Relaxed structures: MnAs

In MnAs, every Mn atom was replaced by Ti, Co or Ni. Each began in the structure of MnAs, and the atoms and the lattice relaxed within its symmetry.

MnAs (P63/mmc), spin-polarized, unstable to distortion according to a learned potential, relaxed in PBEsol (Quantum ESPRESSO):
{"group": "P6_3/mmc", "cell": {"a": 3.582, "c": 5.363}, "sites": [["As", "2c", "1/3", "2/3", 0.25], ["Mn", "2a", 0, 0, 0]]}

MnAs (P63/mmc), spin-polarized, unstable to distortion according to a learned potential, relaxed in LDA (our DFT code):
{"group": "P6_3/mmc", "cell": {"a": 3.5, "c": 5.243}, "sites": [["As", "2c", "1/3", "2/3", 0.25], ["Mn", "2a", 0, 0, 0]]}

MnAs (P63/mmc), spin-polarized, unstable to distortion according to a learned potential, relaxed in r2SCAN (our DFT code) (doubtful):
{"group": "P6_3/mmc", "cell": {"a": 3.754, "c": 5.717}, "sites": [["As", "2c", "1/3", "2/3", 0.25], ["Mn", "2a", 0, 0, 0]]}

TiAs (P63/mmc), relaxed in LDA (our DFT code):
{"group": "P6_3/mmc", "cell": {"a": 3.571, "c": 6.028}, "sites": [["As", "2c", "1/3", "2/3", 0.25], ["Ti", "2a", 0, 0, 0]]}

CoAs (P63/mmc), unstable to distortion according to a learned potential, relaxed in LDA (our DFT code):
{"group": "P6_3/mmc", "cell": {"a": 3.482, "c": 4.904}, "sites": [["As", "2c", "1/3", "2/3", 0.25], ["Co", "2a", 0, 0, 0]]}

NiAs (P63/mmc), held on the lattice of MnAs, spin-polarized, relaxed in PBEsol (Quantum ESPRESSO):
{"group": "P6_3/mmc", "cell": {"a": 3.583, "c": 5.362}, "sites": [["As", "2c", "1/3", "2/3", 0.25], ["Ni", "2a", 0, 0, 0]]}

NiAs (P63/mmc), held on the lattice of MnAs, spin-polarized, relaxed in LDA (our DFT code):
{"group": "P6_3/mmc", "cell": {"a": 3.498, "c": 5.248}, "sites": [["As", "2c", "1/3", "2/3", 0.25], ["Ni", "2a", 0, 0, 0]]}

NiAs (P63/mmc), held on the lattice of MnAs, spin-polarized, relaxed in r2SCAN (our DFT code):
{"group": "P6_3/mmc", "cell": {"a": 3.751, "c": 5.723}, "sites": [["As", "2c", "1/3", "2/3", 0.25], ["Ni", "2a", 0, 0, 0]]}
